Relaxed structures: Rb2KVOF5

In Rb2KVOF5, one Rb atom in 6 was replaced by Na or Ba. All runs used one cell of 30 atoms, in which the atoms and the lattice relaxed.

Rb2KVOF5 (I4mm), spin-polarized, relaxed in PBEsol (VASP):
{"group": "I4mm", "cell": {"a": 6.242, "c": 8.762}, "sites": [["F", "2a", 0, 0, 0.5294], ["F", "8c", 0.2177, 0.2177, 0.7341], ["K", "2a", 0, 0, 0.2464], ["O", "2a", 0, 0, 0.9476], ["Rb", "4b", 0, 0.5, 0.0014], ["V", "2a", 0, 0, 0.7592]]}

Rb2KVOF5 (I4mm), spin-polarized, relaxed in vdW-DF2 (VASP):
{"group": "I4mm", "cell": {"a": 6.373, "c": 8.913}, "sites": [["F", "2a", 0, 0, 0.5289], ["F", "8c", 0.2187, 0.2187, 0.735], ["K", "2a", 0, 0, 0.2461], ["O", "2a", 0, 0, 0.9478], ["Rb", "4b", 0, 0.5, 0.4997], ["V", "2a", 0, 0, 0.7594]]}

Na substituting for Rb in Rb2KVOF5 (I4mm), 1 in 6, spin-polarized, relaxed in PBEsol (VASP) (doubtful: the result may have an error that comes from the set-up or the analysis):
30
Lattice="0 6.3821 0 6.0824 0 0 -3.0412 -3.191 -13.2072" pbc="T T T"
Rb 0 3.191 -13.004
O 3.041 3.191 -12.708
V 3.041 3.191 -11.058
K 0 0 -10.998
F -1.669 -1.853 -10.81
F 1.669 -1.853 -10.81
F -1.669 1.853 -10.81
F 1.669 1.853 -10.81
F 3.041 3.191 -9.026
Rb 3.041 0 -8.908
Rb 0 3.191 -8.846
O 0 0 -8.309
V 0 0 -6.662
K 3.041 3.191 -6.57
F -1.347 -1.366 -6.421
F 1.347 -1.366 -6.421
F -1.347 1.366 -6.421
F 1.347 1.366 -6.421
F 0 0 -4.625
Rb 3.041 0 -4.491
Rb 0 3.191 -4.502
O 3.041 3.191 -3.889
V 3.041 3.191 -2.236
K 0 0 -2.135
F 1.629 1.878 -2.009
F 4.454 1.878 -2.009
F 1.629 4.504 -2.009
F 4.454 4.504 -2.009
Na 0 3.191 -0.843
F 3.041 3.191 -0.262

Na substituting for Rb in Rb2KVOF5 (I4mm), 1 in 6, spin-polarized, relaxed in vdW-DF2 (VASP) (doubtful: the result may have an error that comes from the set-up or the analysis):
30
Lattice="0 6.4778 0 6.238 0 0 -3.119 -3.2389 -13.4243" pbc="T T T"
Rb 0 3.239 -13.254
O 3.119 3.239 -12.932
V 3.119 3.239 -11.251
K 0 0 -11.173
F -1.713 -1.868 -10.999
F 1.713 -1.868 -10.999
F -1.713 1.868 -10.999
F 1.713 1.868 -10.999
F 3.119 3.239 -9.171
Rb 3.119 0 -9.054
Rb 0 3.239 -8.966
O 0 0 -8.45
V 0 0 -6.776
K 3.119 3.239 -6.675
F -1.382 -1.399 -6.533
F 1.382 -1.399 -6.533
F -1.382 1.399 -6.533
F 1.382 1.399 -6.533
F 0 0 -4.692
Rb 0 3.239 -4.578
Rb 3.119 0 -4.523
O 3.119 3.239 -3.945
V 3.119 3.239 -2.263
K 0 0 -2.168
F 1.668 1.895 -2.035
F 4.57 1.895 -2.035
F 1.668 4.583 -2.035
F 4.57 4.583 -2.035
Na 0 3.239 -0.861
F 3.119 3.239 -0.255

Ba substituting for Rb in Rb2KVOF5 (I4mm), 1 in 6, spin-polarized, relaxed in PBEsol (VASP) (doubtful: the cell's symmetry or starting geometry may have kept it from a lower structure):
30
Lattice="0 6.1837 0 6.22 0 0 -3.11 -3.0918 -13.1924" pbc="T T T"
Ba 3.11 0 -13.141
Rb 0 3.092 -13.137
O 3.11 3.092 -12.904
V 3.11 3.092 -11.2
F -1.796 -1.645 -11.079
F 1.796 -1.645 -11.079
F -1.796 1.645 -11.079
F 1.796 1.645 -11.079
K 0 0 -10.835
F 3.11 3.092 -9.164
Rb 3.11 0 -8.8
Rb 0 3.092 -8.718
O 0 0 -8.35
V 0 0 -6.676
K 3.11 3.092 -6.553
F -1.366 -1.369 -6.472
F 1.366 -1.369 -6.472
F -1.366 1.369 -6.472
F 1.366 1.369 -6.472
F 0 0 -4.665
Rb 3.11 0 -4.501
Rb 0 3.092 -4.444
O 3.11 3.092 -3.824
K 0 0 -2.236
V 3.11 3.092 -2.14
F 1.672 1.796 -1.855
F 4.548 1.796 -1.855
F 1.672 4.388 -1.855
F 4.548 4.388 -1.855
F 3.11 3.092 -0.097

Ba substituting for Rb in Rb2KVOF5 (I4mm), 1 in 6, spin-polarized, relaxed in vdW-DF2 (VASP) (doubtful: the cell's symmetry or starting geometry may have kept it from a lower structure):
30
Lattice="0 6.3364 0 6.3555 0 0 -3.1777 -3.1682 -13.4341" pbc="T T T"
Ba 3.178 0 -13.381
Rb 0 3.168 -13.385
O 3.178 3.168 -13.116
V 3.178 3.168 -11.374
F -1.819 -1.69 -11.248
F 1.819 -1.69 -11.248
F -1.819 1.69 -11.248
F 1.819 1.69 -11.248
K 0 0 -11.039
F 3.178 3.168 -9.291
Rb 3.178 0 -8.929
Rb 0 3.168 -8.936
O 0 0 -8.498
V 0 0 -6.801
K 3.178 3.168 -6.675
F -1.4 -1.4 -6.593
F 1.4 -1.4 -6.593
F -1.4 1.4 -6.593
F 1.4 1.4 -6.593
F 0 0 -4.745
Rb 3.178 0 -4.539
Rb 0 3.168 -4.527
O 3.178 3.168 -3.93
K 0 0 -2.273
V 3.178 3.168 -2.218
F 1.712 1.828 -1.926
F 4.644 1.828 -1.926
F 1.712 4.509 -1.926
F 4.644 4.509 -1.926
F 3.178 3.168 -0.112
